Orthorhombic Eu4AgAs from first principles

Eu4AgAs was modelled from Ba4AuAs (P2/m) by replacing Au by Ag, then replacing Ba by Eu.

How was it computed?
We optimised the atoms and lattice with plane-wave rVV10 in our DFT code, keeping the symmetry. For comparison we relaxed it with the hybrid HSE06+D3(BJ) (our DFT code).

Computing times, on virtual CPUs of a shared AMD EPYC server
Method | k-points | One run
rVV10 (our DFT code) | 5×8×5 | 1.8 min on 1 CPU
r2SCAN+D3(BJ) (our DFT code) | 5×8×5 | 76 s on 2 CPUs
r2SCAN+SOC (VASP) | 5×8×5 | not given
HISS (our DFT code) | 4×7×4 | 1.8 min on 8 CPUs
HSE06+D3(BJ) (our DFT code) | 4×7×4 | 82 s on 8 CPUs
One run is the wall time to compute the 6-atom cell from scratch, at fixed geometry with those k-points, plus any analysis of its bands, orbitals and charges, which differs between methods.

An atom moved by 0.8 Å as the cell relaxed, so its bonds may not be those that it was built with. The cell's proportions changed by 84% as it relaxed. rVV10: Without U the 4f levels lie too near the Fermi level. HSE06+D3(BJ): An open 4f shell can settle in one of several states, which need not be the lowest. HSE06+D3(BJ) (our DFT code): In tests on layered crystals, this functional made a layer's own lattice about 1% too small, and put the layers about 3% too close. HSE06+D3(BJ) tends to make a metal's bands too wide and its moments too large, so a GGA is often nearer to measurement. Bulk Eu4AgAs was computed with parallel spins. At its relaxed geometry under rVV10, the lower of two antiparallel starts ends within 15 meV per magnetic atom, so the true order is left open. The geometry comes from the rVV10 functional, which tends to make lattice constants too large, by up to about 3%.

Where are the atoms?
The crystal is orthorhombic (Cmmm). Its primitive cell in POSCAR format:
Eu4AgAs
1.0
7.133 0 0.2993
0 5.3169 0
-2.1775 0 4.84
As Eu Ag
1 4 1
Direct
0 0.5 0.5
0.2753 0 0.6377
0.7247 0 0.3624
0.2728 0.5 0.1364
0.7272 0.5 0.8636
0 0 0

What does the calculation predict?
Property | rVV10 | HSE06+D3(BJ)
Formation energy (eV/atom) | −0.528 | −0.583
Spin moment per atom (μB) | 4.90 | 4.96
Volume per atom (Å³) | 31.17 | 31.31
Bulk modulus (GPa) | 28 | 28

It has no band gap in rVV10, and the states at the Fermi level are mainly Eu f. It has none in HISS or HSE06+D3(BJ) either.

What is known of its stability?
At 0 K, rVV10 finds no imaginary vibration at the zone centre.